Relaxed structures: MoPt2Si3

The amount of Mn in MoPt2Si3 was varied, by putting it in place of one Pt atom (5-fold site) in cells of 24 and 12 atoms. In each cell the atoms and the lattice relaxed.

Mn substituting for Pt (5-fold site) in MoPt2Si3 (Pmc21), 12.5% Mn, spin-polarized, relaxed in r2SCAN:
24
Lattice="-3.4679 -0.019 5.5079 3.4679 -0.019 5.5079 0 9.1958 -0.0317" pbc="T T T"
Pt 0 7.232 -0.01
Si 0 5.738 1.884
Mo 0 8.209 2.74
Pt 0 1.959 2.762
Si -1.741 0.591 3.698
Si 1.741 0.591 3.698
Si -1.73 6.614 3.752
Si 1.73 6.614 3.752
Si 0 3.433 4.636
Mo 0 0.965 5.54
Pt -1.754 4.861 5.499
Pt 1.754 4.861 5.499
Pt 0 7.213 5.498
Si -1.767 2.558 6.483
Si 1.767 2.558 6.483
Si -1.729 8.601 6.457
Si 1.729 8.601 6.457
Si 0 5.746 7.373
Mn 0 1.912 8.159
Pt -1.683 4.26 8.254
Pt 1.683 4.26 8.254
Mo 0 8.2 8.251
Si 0 3.368 10.094
Mo 0 0.935 10.99

Mn substituting for Pt (5-fold site) in MoPt2Si3 (Pmc21), 12.5% Mn, spin-polarized, relaxed in PBEsol:
24
Lattice="-3.4699 -0.0148 5.4578 3.4699 -0.0148 5.4578 0 9.1285 -0.0248" pbc="T T T"
Pt 0 7.185 -0.018
Si 0 5.697 1.873
Pt 0 1.945 2.726
Mo 0 8.17 2.724
Si -1.768 0.626 3.645
Si 1.768 0.626 3.645
Si -1.732 6.576 3.715
Si 1.732 6.576 3.715
Si 0 3.425 4.604
Pt 0 7.169 5.441
Mo 0 0.955 5.481
Pt -1.77 4.837 5.471
Pt 1.77 4.837 5.471
Si -1.745 2.517 6.449
Si 1.745 2.517 6.449
Si -1.733 8.546 6.404
Si 1.733 8.546 6.404
Si 0 5.688 7.305
Mn 0 1.896 8.093
Pt -1.7 4.218 8.204
Pt 1.7 4.218 8.204
Mo 0 8.155 8.171
Si 0 3.325 9.971
Mo 0 0.928 10.896

Mn substituting for Pt (5-fold site) in MoPt2Si3 (Pmc21), 12.5% Mn, spin-polarized, relaxed in HSE06:
24
Lattice="-3.4561 -0.0107 5.5073 3.4561 -0.0107 5.5073 0 9.157 -0.018" pbc="T T T"
Pt 0 7.213 -0.004
Si 0 5.706 1.886
Mo 0 8.163 2.742
Pt 0 1.941 2.759
Si -1.708 0.55 3.727
Si 1.708 0.55 3.727
Si -1.725 6.597 3.756
Si 1.725 6.597 3.756
Si 0 3.425 4.62
Mo 0 0.973 5.539
Pt -1.73 4.871 5.516
Pt 1.73 4.871 5.516
Pt 0 7.199 5.505
Si -1.776 2.564 6.467
Si 1.776 2.564 6.467
Si -1.721 8.579 6.469
Si 1.721 8.579 6.469
Si 0 5.742 7.379
Mn 0 1.91 8.16
Pt -1.66 4.239 8.268
Pt 1.66 4.239 8.268
Mo 0 8.177 8.255
Si 0 3.411 10.123
Mo 0 0.958 10.98

Mn substituting for Pt (5-fold site) in MoPt2Si3 (Pmc21), 25% Mn, spin-polarized, relaxed in r2SCAN:
12
Lattice="-3.476 0 0 0 -0.0297 5.4901 0 9.155 -0.0496" pbc="T T T"
Mo 0 0.993 -0.004
Pt -1.738 4.872 0.003
Pt 0 7.214 -0.015
Si -1.738 2.565 0.949
Si -1.738 8.61 0.953
Si 0 5.704 1.861
Mn 0 1.895 2.656
Pt -1.738 4.204 2.75
Mo 0 8.172 2.73
Si -1.738 0.605 3.664
Si -1.738 6.572 3.741
Si 0 3.393 4.566

Mn substituting for Pt (5-fold site) in MoPt2Si3 (Pmc21), 25% Mn, spin-polarized, relaxed in PBEsol:
12
Lattice="-3.4683 0 0 0 -0.012 5.4353 0 9.0748 -0.02" pbc="T T T"
Pt -1.734 4.82 0.036
Pt 0 7.147 -0.012
Si -1.734 2.479 1.004
Si -1.734 8.53 0.96
Si 0 5.655 1.865
Mn 0 1.921 2.642
Mo 0 8.139 2.719
Pt -1.734 4.165 2.761
Si -1.734 0.685 3.589
Si -1.734 6.536 3.709
Si 0 3.356 4.526
Mo 0 0.951 5.427

Mn substituting for Pt (5-fold site) in MoPt2Si3 (Pmc21), 25% Mn, spin-polarized, relaxed in HSE06:
12
Lattice="-3.459 0 0 0 -0.0341 5.508 0 9.1432 -0.0572" pbc="T T T"
Mo 0 0.991 -0.005
Pt -1.73 4.888 0.001
Pt 0 7.209 -0.019
Si -1.73 2.585 0.91
Si -1.73 8.604 0.958
Si 0 5.696 1.856
Mn 0 1.887 2.655
Mo 0 8.145 2.731
Pt -1.73 4.198 2.754
Si -1.73 0.543 3.72
Si -1.73 6.562 3.747
Si 0 3.401 4.577
